Relaxed structures: Pb3Sn3Se5Te

In Pb3Sn3Se5Te, every Pb atom was replaced by Zn, Ge or Cd. Each began in the structure of Pb3Sn3Se5Te, and the atoms and the lattice relaxed within its symmetry.

Pb3Sn3Se5Te (C2/m), unstable to distortion according to a learned potential, relaxed in PBEsol (VASP):
{"group": "C2/m", "cell": {"a": 13.598, "b": 6.106, "c": 8.604, "beta": 108.32}, "sites": [["Pb", "2a", 0, 0, 0], ["Pb", "4i", 0.1711, 0.5, 0.3439], ["Se", "2d", 0, 0.5, 0.5], ["Se", "4i", 0.162, 0, 0.3316], ["Se", "4i", 0.1674, 0, 0.833], ["Sn", "2c", 0, 0, 0.5], ["Sn", "4i", 0.1723, 0.5, 0.8296], ["Te", "2b", 0, 0.5, 0]]}

Zn3Sn3Se5Te (C2/m), unstable to distortion according to a learned potential, relaxed in PBEsol (VASP):
{"group": "C2/m", "cell": {"a": 12.83, "b": 5.676, "c": 8.102, "beta": 109.08}, "sites": [["Se", "2d", 0, 0.5, 0.5], ["Se", "4i", 0.1687, 0, 0.8317], ["Se", "4i", 0.1698, 0, 0.3466], ["Sn", "2c", 0, 0, 0.5], ["Sn", "4i", 0.1733, 0.5, 0.8258], ["Te", "2b", 0, 0.5, 0], ["Zn", "2a", 0, 0, 0], ["Zn", "4i", 0.1747, 0.5, 0.344]]}

Ge3Sn3Se5Te (C2/m), unstable to distortion according to a learned potential, relaxed in PBEsol (VASP):
{"group": "C2/m", "cell": {"a": 13.059, "b": 5.827, "c": 8.241, "beta": 108.67}, "sites": [["Ge", "2a", 0, 0, 0], ["Ge", "4i", 0.1691, 0.5, 0.3401], ["Se", "2d", 0, 0.5, 0.5], ["Se", "4i", 0.1617, 0, 0.3311], ["Se", "4i", 0.1678, 0, 0.8321], ["Sn", "2c", 0, 0, 0.5], ["Sn", "4i", 0.1735, 0.5, 0.8276], ["Te", "2b", 0, 0.5, 0]]}

Cd3Sn3Se5Te (C2/m), unstable to distortion according to a learned potential, relaxed in PBEsol (VASP):
{"group": "C2/m", "cell": {"a": 13.121, "b": 5.837, "c": 8.295, "beta": 108.93}, "sites": [["Cd", "2a", 0, 0, 0], ["Cd", "4i", 0.1714, 0.5, 0.3429], ["Se", "2d", 0, 0.5, 0.5], ["Se", "4i", 0.1659, 0, 0.3392], ["Se", "4i", 0.1674, 0, 0.8318], ["Sn", "2c", 0, 0, 0.5], ["Sn", "4i", 0.1735, 0.5, 0.8272], ["Te", "2b", 0, 0.5, 0]]}

Cd3Sn3Se5Te (C2/m), held on the lattice of Pb3Sn3Se5Te, relaxed in r2SCAN (VASP):
{"group": "C2/m", "cell": {"a": 13.773, "b": 6.181, "c": 8.716, "beta": 108.31}, "sites": [["Cd", "2a", 0, 0, 0], ["Cd", "4i", 0.1614, 0.5, 0.359], ["Se", "2d", 0, 0.5, 0.5], ["Se", "4i", 0.1547, 0, 0.8468], ["Se", "4i", 0.1739, 0, 0.356], ["Sn", "2c", 0, 0, 0.5], ["Sn", "4i", 0.1755, 0.5, 0.8348], ["Te", "2b", 0, 0.5, 0]]}

Cd3Sn3Se5Te (C2/m), held on the lattice of Pb3Sn3Se5Te, relaxed in PBEsol (VASP) (doubtful: this method may have relaxed the cell to another structure than the given one):
{"group": "C2/m", "cell": {"a": 13.601, "b": 6.104, "c": 8.611, "beta": 108.34}, "sites": [["Cd", "2a", 0, 0, 0], ["Cd", "4i", 0.1718, 0.5, 0.3457], ["Se", "2d", 0, 0.5, 0.5], ["Se", "4i", 0.1657, 0, 0.8334], ["Se", "4i", 0.1694, 0, 0.3452], ["Sn", "2c", 0, 0, 0.5], ["Sn", "4i", 0.1734, 0.5, 0.8266], ["Te", "2b", 0, 0.5, 0]]}
